Relaxed structures: LiBa2ReN4

In LiBa2ReN4, one Re atom in 4 was replaced by Tc or W. All runs used one cell of 32 atoms, in which the atoms and the lattice relaxed.

LiBa2ReN4 (P21/m), relaxed in HSE06:
{"group": "P2_1/m", "cell": {"a": 6.524, "b": 5.985, "c": 7.511, "beta": 110.02}, "sites": [["Ba", "2e", 0.2348, 0.25, 0.0521], ["Ba", "2e", 0.3092, 0.25, 0.5787], ["Li", "2e", 0.1473, 0.75, 0.3688], ["N", "2e", 0.3734, 0.75, 0.0312], ["N", "2e", 0.3799, 0.75, 0.6362], ["N", "4f", 0.0328, 0.5079, 0.7338], ["Re", "2e", 0.2077, 0.75, 0.7857]]}

LiBa2ReN4 (P21/m), relaxed in r2SCAN+D3(BJ):
{"group": "P2_1/m", "cell": {"a": 6.514, "b": 5.977, "c": 7.403, "beta": 109.4}, "sites": [["Ba", "2e", 0.236, 0.25, 0.0558], ["Ba", "2e", 0.308, 0.25, 0.5775], ["Li", "2e", 0.1531, 0.75, 0.36], ["N", "2e", 0.3722, 0.75, 0.0368], ["N", "2e", 0.3793, 0.75, 0.6327], ["N", "4f", 0.0314, 0.5073, 0.7358], ["Re", "2e", 0.2072, 0.75, 0.7869]]}

Tc substituting for Re in LiBa2ReN4 (P21/m), 1 in 4, relaxed in HSE06:
32
Lattice="3.9589 0 7.0568 -6.5156 5.9741 0.0023 -6.5156 -5.9741 0.0023" pbc="T T T"
N -10.69 -1.494 0.194
N -4.161 -1.494 0.224
Ba -5.117 -4.496 0.364
Ba -5.117 1.509 0.364
Re -8.416 1.492 1.517
Re -1.9 1.495 1.514
N -7.41 -3.032 1.884
N -7.41 0.045 1.884
N -0.892 0.046 1.878
N -7.408 2.941 1.881
Li -6.494 -1.494 2.603
N -9.923 1.493 2.573
N -3.407 1.495 2.571
Li -6.496 4.481 2.612
Ba -9.59 -1.494 3.008
Ba -3.09 -1.494 2.974
Ba -5.984 1.48 4.089
Ba 0.531 1.507 4.087
Li -2.58 -4.478 4.459
N -5.673 -1.494 4.496
N 0.851 -1.494 4.493
Li -2.58 1.491 4.459
N -1.664 -2.943 5.183
N -8.173 -0.057 5.175
N -1.664 -0.044 5.183
N -1.658 3.044 5.172
Tc -7.175 -1.494 5.541
Re -0.655 -1.494 5.549
Ba -3.971 -1.494 6.687
Ba -3.949 4.481 6.69
N -4.905 1.488 6.84
N 1.611 1.499 6.837

Tc substituting for Re in LiBa2ReN4 (P21/m), 1 in 4, relaxed in PBEsol:
32
Lattice="4.0189 0 6.9666 -6.4857 5.9371 -0.0699 -6.4857 -5.9371 -0.0699" pbc="T T T"
N -10.638 -1.484 0.142
N -4.147 -1.484 0.242
Ba -5.088 -4.471 0.333
Ba -5.088 1.502 0.333
Re -8.366 1.484 1.375
Re -1.88 1.485 1.445
N -7.347 -3.001 1.739
N -7.347 0.032 1.739
N -7.345 2.936 1.739
N -0.86 0.032 1.809
Li -6.333 -1.484 2.383
Li -6.343 4.453 2.406
N -3.387 -4.454 2.512
N -3.387 1.486 2.512
Ba -9.482 -1.484 2.856
Ba -3.012 -1.484 2.904
Ba -5.945 1.473 3.925
Ba 0.541 1.495 3.994
N -5.572 -1.484 4.316
Li -2.62 -4.451 4.438
N 0.92 -1.484 4.392
Li -2.62 1.482 4.438
N -8.087 -0.042 5.011
N -1.606 -2.937 5.093
N -1.606 -0.031 5.093
N -1.601 3.01 5.081
Tc -7.074 -1.484 5.375
Re -0.587 -1.484 5.458
Ba -3.879 -1.484 6.483
Ba -3.856 4.453 6.486
N -4.799 1.482 6.589
N 1.687 1.487 6.659

Tc substituting for Re in LiBa2ReN4 (P21/m), 1 in 4, relaxed in r2SCAN:
32
Lattice="3.9918 0 7.0578 -6.531 5.9932 -0.0194 -6.531 -5.9932 -0.0194" pbc="T T T"
N -10.721 -1.498 0.185
N -4.18 -1.498 0.229
Ba -5.132 -4.509 0.36
Ba -5.132 1.513 0.36
Re -8.427 1.498 1.482
Re -1.896 1.499 1.502
N -7.413 -3.041 1.849
N -7.413 0.044 1.849
N -7.411 2.952 1.847
N -0.88 0.045 1.866
Li -6.473 -1.498 2.547
N -9.939 1.497 2.547
N -3.408 1.499 2.566
Li -6.476 4.495 2.56
Ba -9.605 -1.498 2.962
Ba -3.088 -1.498 2.959
Ba -5.985 1.486 4.061
Ba 0.546 1.51 4.081
Li -2.599 -4.492 4.469
N -5.667 -1.498 4.455
N 0.869 -1.498 4.477
Li -2.599 1.495 4.469
N -8.185 -0.053 5.146
N -1.658 -2.953 5.175
N -1.658 -0.044 5.175
N -1.654 3.049 5.165
Tc -7.176 -1.498 5.512
Re -0.642 -1.498 5.541
Ba -3.952 -1.498 6.649
Ba -3.931 4.495 6.653
N -4.885 1.494 6.793
N 1.646 1.502 6.812

Tc substituting for Re in LiBa2ReN4 (P21/m), 1 in 4, relaxed in r2SCAN+D3(BJ):
32
Lattice="4.0058 0 7.0109 -6.5061 5.9681 -0.0464 -6.5061 -5.9681 -0.0464" pbc="T T T"
N -10.688 -1.492 0.16
N -4.175 -1.492 0.231
Ba -5.11 -4.491 0.349
Ba -5.11 1.507 0.349
Re -8.386 1.492 1.428
Re -1.88 1.492 1.475
N -7.371 -3.026 1.793
N -7.371 0.042 1.793
N -0.863 0.043 1.839
N -7.369 2.942 1.793
Li -6.405 -1.492 2.463
N -9.894 1.491 2.494
N -3.388 1.493 2.541
Li -6.411 4.476 2.479
Ba -9.553 -1.492 2.901
Ba -3.061 -1.492 2.927
Ba -5.949 1.481 3.992
Ba 0.557 1.503 4.039
N -5.624 -1.492 4.378
N 0.888 -1.492 4.429
Li -2.603 -4.473 4.452
Li -2.603 1.489 4.452
N -1.637 -2.943 5.13
N -8.138 -0.05 5.074
N -1.637 -0.041 5.13
N -1.632 3.034 5.12
Tc -7.128 -1.492 5.438
Re -0.62 -1.492 5.495
Ba -3.91 -1.492 6.559
Ba -3.888 4.476 6.563
N -4.826 1.489 6.69
N 1.68 1.495 6.737

W substituting for Re in LiBa2ReN4 (P21/m), 1 in 4, spin-polarized, relaxed in HSE06:
32
Lattice="3.9641 0 7.0801 -6.5315 6.0053 0.0063 -6.5315 -6.0053 0.0063" pbc="T T T"
N -4.177 -1.501 0.193
N -10.666 -1.501 0.346
Ba -5.149 -4.39 0.394
Ba -5.149 1.388 0.394
Re -8.454 1.489 1.526
Re -1.922 1.513 1.52
N -7.438 -3.048 1.899
N -7.438 0.045 1.899
N -0.912 0.058 1.853
N -7.443 2.945 1.86
Li -6.526 -1.501 2.648
N -9.955 1.508 2.587
N -3.424 1.495 2.581
Li -6.508 4.504 2.572
Ba -9.645 -1.501 3.013
Ba -3.105 -1.501 2.988
Ba -5.993 1.483 4.107
Ba 0.538 1.52 4.101
Li -2.57 -4.499 4.463
N -5.644 -1.501 4.477
N 0.858 -1.501 4.481
Li -2.57 1.496 4.463
N -1.658 -2.949 5.178
N -1.658 -0.054 5.178
N -8.203 -0.026 5.243
N -1.671 3.029 5.236
Re -0.646 -1.501 5.532
W -7.168 -1.501 5.572
Ba -3.932 -1.501 6.719
Ba -3.948 4.504 6.708
N -4.969 1.453 6.879
N 1.563 1.55 6.873

W substituting for Re in LiBa2ReN4 (P21/m), 1 in 4, spin-polarized, relaxed in PBEsol:
32
Lattice="4.0076 0 6.9882 -6.5003 5.9609 -0.0513 -6.5003 -5.9609 -0.0513" pbc="T T T"
N -4.141 -1.49 0.216
N -10.612 -1.49 0.275
Ba -5.119 -4.408 0.358
Ba -5.119 1.428 0.358
Re -8.403 1.48 1.41
Re -1.902 1.5 1.462
N -7.378 2.936 1.74
N -7.382 -3.014 1.792
N -7.382 0.034 1.792
N -0.877 0.044 1.792
Li -6.352 4.471 2.388
N -3.408 -4.457 2.526
Li -6.39 -1.49 2.485
N -3.408 1.476 2.526
Ba -9.543 -1.49 2.888
Ba -3.041 -1.49 2.92
Ba -5.964 1.468 3.96
Ba 0.537 1.513 4.012
N -5.55 -1.49 4.332
N -5.584 4.471 4.335
Li -2.612 -4.463 4.441
Li -2.612 1.482 4.441
N -1.612 -2.942 5.097
N -8.138 -0.013 5.089
N -1.612 -0.039 5.097
N -1.638 2.993 5.14
W -7.079 -1.49 5.442
Re -0.589 -1.49 5.451
Ba -3.866 -1.49 6.536
Ba -3.867 4.471 6.516
N -4.872 1.437 6.651
N 1.629 1.543 6.702

W substituting for Re in LiBa2ReN4 (P21/m), 1 in 4, spin-polarized, relaxed in r2SCAN:
32
Lattice="3.9933 0 7.0825 -6.5464 6.0184 -0.0123 -6.5464 -6.0184 -0.0123" pbc="T T T"
N -4.19 -1.505 0.2
N -10.697 -1.505 0.315
Ba -5.162 -4.421 0.387
Ba -5.162 1.412 0.387
Re -8.464 1.493 1.499
Re -1.918 1.517 1.511
N -0.899 0.057 1.845
N -7.446 2.952 1.832
N -7.444 -3.053 1.876
N -7.444 0.044 1.876
Li -6.488 4.514 2.528
Li -6.508 -1.505 2.606
N -9.972 1.511 2.566
N -3.425 1.498 2.578
Ba -9.656 -1.505 2.985
Ba -3.107 -1.505 2.975
Ba -5.996 1.486 4.083
Ba 0.55 1.523 4.095
N -5.643 -1.505 4.447
Li -2.589 -4.508 4.476
N 0.873 -1.505 4.469
Li -2.589 1.499 4.476
N -1.656 -2.957 5.174
N -1.656 -0.052 5.174
N -8.217 -0.025 5.213
N -1.67 3.034 5.225
Re -0.637 -1.505 5.53
W -7.171 -1.505 5.552
Ba -3.923 -1.505 6.686
Ba -3.936 4.514 6.674
N -4.947 1.454 6.839
N 1.599 1.555 6.852

W substituting for Re in LiBa2ReN4 (P21/m), 1 in 4, spin-polarized, relaxed in r2SCAN+D3(BJ):
32
Lattice="3.9992 0 7.0383 -6.5201 5.9918 -0.0324 -6.5201 -5.9918 -0.0324" pbc="T T T"
N -4.181 -1.498 0.203
N -10.67 -1.498 0.302
Ba -5.141 -4.405 0.377
Ba -5.141 1.409 0.377
Re -8.422 1.486 1.456
Re -1.902 1.51 1.489
N -7.402 -3.036 1.834
N -7.402 0.04 1.834
N -0.882 0.055 1.822
N -7.402 2.941 1.789
Li -6.448 -1.498 2.544
N -9.928 1.504 2.523
Li -6.419 4.494 2.456
N -3.408 1.492 2.555
Ba -9.602 -1.498 2.939
Ba -3.081 -1.498 2.943
Ba -5.963 1.48 4.027
Ba 0.558 1.516 4.059
N -5.603 -1.498 4.387
N 0.886 -1.498 4.426
Li -2.592 -4.488 4.455
Li -2.592 1.492 4.455
N -1.639 -2.947 5.133
N -1.639 -0.049 5.133
N -8.175 -0.023 5.151
N -1.655 3.019 5.183
W -7.128 -1.498 5.492
Re -0.62 -1.498 5.487
Ba -3.888 -1.498 6.611
Ba -3.901 4.494 6.599
N -4.896 1.447 6.751
N 1.624 1.549 6.784
